Relaxed structures: MnAl

In MnAl, one Mn atom in 16 was replaced by Ti, Cu or Mo. All runs used one cell of 32 atoms, in which the atoms and the lattice relaxed.

Ti substituting for Mn in MnAl (Pm-3m), 1 in 16, spin-polarized, relaxed in r2SCAN:
{"group": "Fm-3m", "cell": {"a": 12.184}, "sites": [["Al", "32f", 0.1247, 0.1247, 0.3753], ["Al", "32f", 0.1269, 0.1269, 0.1269], ["Mn", "4b", 0, 0, 0.5], ["Mn", "8c", 0.25, 0.25, 0.25], ["Mn", "24d", 0, 0.25, 0.25], ["Mn", "24e", 0, 0, 0.2497], ["Ti", "4a", 0, 0, 0]]}

Ti substituting for Mn in MnAl (Pm-3m), 1 in 16, spin-polarized, relaxed in PBEsol:
{"group": "Fm-3m", "cell": {"a": 11.714}, "sites": [["Al", "32f", 0.1261, 0.1261, 0.3739], ["Al", "32f", 0.1309, 0.1309, 0.1309], ["Mn", "4b", 0, 0, 0.5], ["Mn", "8c", 0.25, 0.25, 0.25], ["Mn", "24d", 0, 0.25, 0.25], ["Mn", "24e", 0, 0, 0.2473], ["Ti", "4a", 0, 0, 0]]}

Ti substituting for Mn in MnAl (Pm-3m), 1 in 16, spin-polarized, relaxed in HSE06:
{"group": "Fm-3m", "cell": {"a": 12.468}, "sites": [["Al", "32f", 0.1248, 0.1248, 0.1248], ["Al", "32f", 0.1255, 0.1255, 0.3745], ["Mn", "4b", 0, 0, 0.5], ["Mn", "8c", 0.25, 0.25, 0.25], ["Mn", "24d", 0, 0.25, 0.25], ["Mn", "24e", 0, 0, 0.2518], ["Ti", "4a", 0, 0, 0]]}

Cu substituting for Mn in MnAl (Pm-3m), 1 in 16, spin-polarized, relaxed in r2SCAN:
{"group": "Fm-3m", "cell": {"a": 12.098}, "sites": [["Al", "32f", 0.1238, 0.1238, 0.1238], ["Al", "32f", 0.1249, 0.1249, 0.3751], ["Cu", "4a", 0, 0, 0], ["Mn", "4b", 0, 0, 0.5], ["Mn", "8c", 0.25, 0.25, 0.25], ["Mn", "24d", 0, 0.25, 0.25], ["Mn", "24e", 0, 0, 0.2515]]}

Cu substituting for Mn in MnAl (Pm-3m), 1 in 16, spin-polarized, relaxed in PBEsol:
{"group": "Fm-3m", "cell": {"a": 11.659}, "sites": [["Al", "32f", 0.1255, 0.1255, 0.1255], ["Al", "32f", 0.1256, 0.1256, 0.3744], ["Cu", "4a", 0, 0, 0], ["Mn", "4b", 0, 0, 0.5], ["Mn", "8c", 0.25, 0.25, 0.25], ["Mn", "24d", 0, 0.25, 0.25], ["Mn", "24e", 0, 0, 0.2523]]}

Cu substituting for Mn in MnAl (Pm-3m), 1 in 16, spin-polarized, relaxed in HSE06:
{"group": "Fm-3m", "cell": {"a": 12.372}, "sites": [["Al", "32f", 0.1235, 0.1235, 0.1235], ["Al", "32f", 0.1258, 0.1258, 0.3742], ["Cu", "4a", 0, 0, 0], ["Mn", "4b", 0, 0, 0.5], ["Mn", "8c", 0.25, 0.25, 0.25], ["Mn", "24d", 0, 0.25, 0.25], ["Mn", "24e", 0, 0, 0.2494]]}

Mo substituting for Mn in MnAl (Pm-3m), 1 in 16, spin-polarized, relaxed in r2SCAN:
{"group": "Fm-3m", "cell": {"a": 12.164}, "sites": [["Al", "32f", 0.1246, 0.1246, 0.3754], ["Al", "32f", 0.1259, 0.1259, 0.1259], ["Mn", "4b", 0, 0, 0.5], ["Mn", "8c", 0.25, 0.25, 0.25], ["Mn", "24d", 0, 0.25, 0.25], ["Mn", "24e", 0, 0, 0.2485], ["Mo", "4a", 0, 0, 0]]}

Mo substituting for Mn in MnAl (Pm-3m), 1 in 16, spin-polarized, relaxed in PBEsol:
{"group": "Fm-3m", "cell": {"a": 11.729}, "sites": [["Al", "32f", 0.1265, 0.1265, 0.3735], ["Al", "32f", 0.1279, 0.1279, 0.1279], ["Mn", "4b", 0, 0, 0.5], ["Mn", "8c", 0.25, 0.25, 0.25], ["Mn", "24d", 0, 0.25, 0.25], ["Mn", "24e", 0, 0, 0.2525], ["Mo", "4a", 0, 0, 0]]}

Mo substituting for Mn in MnAl (Pm-3m), 1 in 16, spin-polarized, relaxed in HSE06:
{"group": "Fm-3m", "cell": {"a": 12.404}, "sites": [["Al", "32f", 0.1247, 0.1247, 0.1247], ["Al", "32f", 0.125, 0.125, 0.375], ["Mn", "4b", 0, 0, 0.5], ["Mn", "8c", 0.25, 0.25, 0.25], ["Mn", "24d", 0, 0.25, 0.25], ["Mn", "24e", 0, 0, 0.2478], ["Mo", "4a", 0, 0, 0]]}
